Relaxed structures: Ga2TeS

In Ga2TeS at 4 GPa, every Ga atom was replaced by Hg or Pb. Each began in the structure of Ga2TeS, and the atoms and the lattice relaxed at 4 GPa within its symmetry.

Ga2TeS (Fmmm), at 4 GPa, relaxed in PBEsol (GPAW):
{"group": "Fmmm", "cell": {"a": 6.334, "b": 10.251, "c": 10.453}, "sites": [["Ga", "8f", 0.25, 0.25, 0.25], ["Ga", "8g", 0.23, 0, 0], ["S", "8h", 0, 0.1771, 0], ["Te", "8i", 0, 0, 0.3105]]}

Hg2TeS (Fmmm), at 4 GPa, relaxed in PBEsol (GPAW):
{"group": "Fmmm", "cell": {"a": 7.244, "b": 8.822, "c": 11.495}, "sites": [["Hg", "8f", 0.25, 0.25, 0.25], ["Hg", "8g", 0.2361, 0, 0], ["S", "8h", 0, 0.2086, 0], ["Te", "8i", 0, 0, 0.3113]]}

Pb2TeS (Fmmm), at 4 GPa, relaxed in PBEsol (GPAW):
{"group": "Fmmm", "cell": {"a": 7.47, "b": 10.125, "c": 10.741}, "sites": [["Pb", "8f", 0.25, 0.25, 0.25], ["Pb", "8g", 0.221, 0, 0], ["S", "8i", 0, 0, 0.2236], ["Te", "8h", 0, 0.2193, 0.5]]}
